Relaxed structures: Ti4HfCN4

The amount of Se in Ti4HfCN4 was varied, by putting it in place of one N atom (site 2 of 4) in cells of 30 and 10 atoms. In each cell the atoms and the lattice relaxed.

Se substituting for N (site 2 of 4) in Ti4HfCN4 (R3m), 8.33% Se, relaxed in PBE (VASP):
30
Lattice="0 0.0007 5.4159 4.6892 0.0004 2.7079 0 12.6725 -1.8036" pbc="T T T"
N 0 3.716 -0.007
Ti 0 7.701 0.004
Se 0 11.41 0.001
N 1.515 1.294 0.93
Hf 1.553 5.072 0.903
N 1.523 8.877 0.881
Ti 2.904 10.026 1.682
Ti 0 2.401 1.801
Ti 3.126 2.514 1.807
C 0 6.406 1.82
C 3.114 6.403 1.799
Ti 0 10.027 2.063
N 1.572 3.709 2.714
Ti 1.564 7.578 2.71
N 1.561 11.413 2.709
Ti 1.769 0.138 2.822
N 0 1.294 3.553
N 3.174 1.294 3.638
Hf 0 5.072 3.612
Hf 3.136 5.073 3.611
N 3.166 8.877 3.589
N 0 8.877 3.657
Ti 1.785 10.026 4.39
Ti 1.563 2.515 4.514
C 1.576 6.404 4.507
Ti 0 0.138 5.18
N 3.118 3.71 5.421
Ti 3.126 7.578 5.418
N 3.128 11.414 5.417
Ti 2.92 0.138 5.53

Se substituting for N (site 2 of 4) in Ti4HfCN4 (R3m), 25% Se, relaxed in PBE (VASP):
10
Lattice="-1.5808 0 -2.7381 -1.5808 0 2.7381 1.5808 13.4631 0.9127" pbc="T T T"
Ti -1.581 2.794 -0.913
C -1.581 6.696 -0.913
Ti 0 0.61 0
N 0 4.054 0
Ti 0 7.928 0
Se 0 12.119 0
N -1.581 1.632 0.913
Hf -1.581 5.403 0.913
N -1.581 9.179 0.913
Ti 0 10.168 1.825
